Relaxed structures: Ga4Te3S

One point defect at a time was put into strained Ga4Te3S: Te-on-S antisite; Ga vacancy (site 1 of 4); S-on-Te antisite (site 3 of 3). The perfect cell has 32 atoms. Its lattice was held, and the atoms relaxed.

Ga4Te3S (P3m1), under -2% of biaxial strain in the (0001) plane, relaxed in PBE+D3(BJ) (VASP):
{"group": "P3m1", "cell": {"a": 3.895, "c": 16.447}, "sites": [["Ga", "1a", 0, 0, 0.6864], ["Ga", "1a", 0, 0, 0.8348], ["Ga", "1c", "2/3", "1/3", 0.1719], ["Ga", "1c", "2/3", "1/3", 0.3193], ["S", "1c", "2/3", "1/3", 0.8918], ["Te", "1a", 0, 0, 0.0894], ["Te", "1a", 0, 0, 0.4025], ["Te", "1c", "2/3", "1/3", 0.6039]]}

A neutral Te-on-S antisite in Ga4Te3S (P3m1), under -2% of biaxial strain in the (0001) plane, 32-atom cell, relaxed in PBE+D3(BJ) (VASP):
{"group": "P3m1", "cell": {"a": 7.789, "c": 16.447}, "sites": [["Ga", "1a", 0, 0, 0.6803], ["Ga", "1a", 0, 0, 0.8274], ["Ga", "1c", "2/3", "1/3", 0.1678], ["Ga", "1c", "2/3", "1/3", 0.3165], ["Ga", "3d", 0.1702, 0.3404, 0.3164], ["Ga", "3d", 0.1754, 0.3509, 0.1689], ["Ga", "3d", 0.5004, 0.0008, 0.679], ["Ga", "3d", 0.5011, 0.0022, 0.826], ["S", "3d", 0.0017, 0.5008, 0.1093], ["Te", "1a", 0, 0, 0.0934], ["Te", "1a", 0, 0, 0.3938], ["Te", "1c", "2/3", "1/3", 0.5959], ["Te", "1c", "2/3", "1/3", 0.9103], ["Te", "3d", 0.1663, 0.3326, 0.5967], ["Te", "3d", 0.1679, 0.3358, 0.9081], ["Te", "3d", 0.5009, 0.0017, 0.4004]]}

A neutral Ga vacancy (site 1 of 4) in Ga4Te3S (P3m1), under -2% of biaxial strain in the (0001) plane, 32-atom cell, relaxed in PBE+D3(BJ) (VASP):
31
Lattice="3.8946 6.7456 0 3.8946 -6.7456 0 0 0 -16.4467" pbc="T T T"
Te 5.852 1.207 -15.056
Te 1.897 1.213 -14.934
Te 3.968 4.791 -14.496
Te 3.525 -1.916 -14.274
Ga 3.897 2.288 -13.693
Ga 3.865 -4.459 -13.576
Ga 5.754 -0.877 -13.411
Ga 1.706 -1.275 -12.304
Ga 4.019 2.087 -11.281
Ga 3.89 -4.509 -11.141
Ga 5.853 -1.101 -11.003
Te 2.011 0.679 -10.39
Te 4.125 4.435 -10.144
Te 3.904 -2.297 -9.785
Te 5.892 1.138 -9.646
Te 3.897 -4.511 -6.478
Te 1.93 -1.123 -6.503
Te 5.838 -1.143 -6.503
Te 3.87 2.245 -6.493
Ga 3.878 -2.249 -5.139
Ga 1.942 1.108 -5.106
Ga 5.826 1.108 -5.143
Ga 3.889 4.493 -5.123
Ga 3.88 -2.248 -2.684
Ga 1.938 1.114 -2.653
Ga 5.823 1.117 -2.684
Ga 3.884 4.495 -2.667
S 3.875 -4.494 -1.737
S 1.939 -1.14 -1.707
S 5.826 -1.136 -1.716
S 3.886 2.25 -1.718

A neutral S-on-Te antisite (site 3 of 3) in Ga4Te3S (P3m1), under -2% of biaxial strain in the (0001) plane, 32-atom cell, relaxed in PBE+D3(BJ) (VASP):
{"group": "P3m1", "cell": {"a": 7.789, "c": 16.447}, "sites": [["Ga", "1a", 0, 0, 0.6812], ["Ga", "1a", 0, 0, 0.8286], ["Ga", "1c", "2/3", "1/3", 0.1663], ["Ga", "1c", "2/3", "1/3", 0.3144], ["Ga", "3d", 0.0012, 0.5006, 0.8276], ["Ga", "3d", 0.0019, 0.5009, 0.6801], ["Ga", "3d", 0.16, 0.3199, 0.316], ["Ga", "3d", 0.1654, 0.3308, 0.167], ["S", "1a", 0, 0, 0.1076], ["S", "1a", 0, 0, 0.376], ["S", "3d", 0.0011, 0.5005, 0.1105], ["Te", "1c", "2/3", "1/3", 0.5984], ["Te", "1c", "2/3", "1/3", 0.9095], ["Te", "3d", 0.1657, 0.3314, 0.5967], ["Te", "3d", 0.1669, 0.3337, 0.9108], ["Te", "3d", 0.5004, 0.0009, 0.3972]]}
